Crystal record: Mg2Hg2ZnCd3S8 (Pm)

This crystal was built from MgHgZn2S4 (R3m; itself made from ZnS by substitution) by replacing 75% of the Zn by Cd in an ordered pattern.

VASP relaxed the cell in HSE06, with PBE PAW potentials (Mg, S, Zn, Cd, Hg), a 450 eV cutoff, Gaussian smearing of 0.02 eV, 25% exact exchange screened at 0.2 1/Å, and energies, forces and stresses corrected to twice the k-points along each axis by r2SCAN's change. A copy was also relaxed with r2SCAN (VASP).

Computing times, on virtual CPUs of a shared Intel Xeon server
Method | k-points | One run
HSE06 (VASP) | 3×2×1 | 4.1 min on 6 CPUs
r2SCAN (VASP) | 7×4×2 | 4.4 min on 12 CPUs
PBE0 (VASP) | 4×2×1 | 2.7 min on 12 CPUs
One run is the wall time to compute the 16-atom cell from scratch, at fixed geometry with those k-points, plus any analysis of its bands, orbitals and charges, which differs between methods. Semilocal runs correct the energies, forces and stresses of HSE06 (VASP) for a coarse k-mesh, and a single run's time leaves them out.

Spin-orbit coupling is left out of the properties listed below, though the crystal holds Hg. The formation energy's elemental references include the S8 molecule. The HSE06 k-mesh is coarse, which can put its gap about 0.1 eV off.

Monoclinic, Pm (No. 6), with a = 7.101 Å, b = 4.088 Å, c = 13.534 Å, β = 100.1°
Mg 1a (0.999, 0, 0.9953), 1b (0.501, 1/2, 0.0011)
S 1b (0.151, 1/2, 0.9450), 1a (0.647, 0, 0.9445), 1a (0.895, 0, 0.6888), 1b (0.393, 1/2, 0.6763), 1b (0.996, 1/2, 0.4386), 1a (0.465, 0, 0.4442), 1a (0.061, 0, 0.1786), 1b (0.562, 1/2, 0.1852)
Cd 1b (0.920, 1/2, 0.2477), 1a (0.414, 0, 0.2524), 1a (0.831, 0, 0.4983)
Zn 1b (0.331, 1/2, 0.4983)
Hg 1b (0.090, 1/2, 0.7535), 1a (0.579, 0, 0.7527)

At 0 K, the machine-learned potential MACE-MPA-0 finds no imaginary vibration in a supercell of 32 atoms.

Band gap (eV): HSE06 gives 1.89, r2SCAN gives 1.26
Formation energy (eV/atom): HSE06 gives −0.827, r2SCAN gives −0.870
Volume per atom (Å³): HSE06 gives 24.17, r2SCAN gives 24.08

In HSE06 the gap is direct in this ordered cell; the valence edge is mainly S p; the conduction edge is mainly S s and Hg s. PBE0 typically makes a semiconductor's gap 0.5 eV too wide. The hybrid PBE0 in the program VASP disagrees on the band gap, giving 2.53 eV.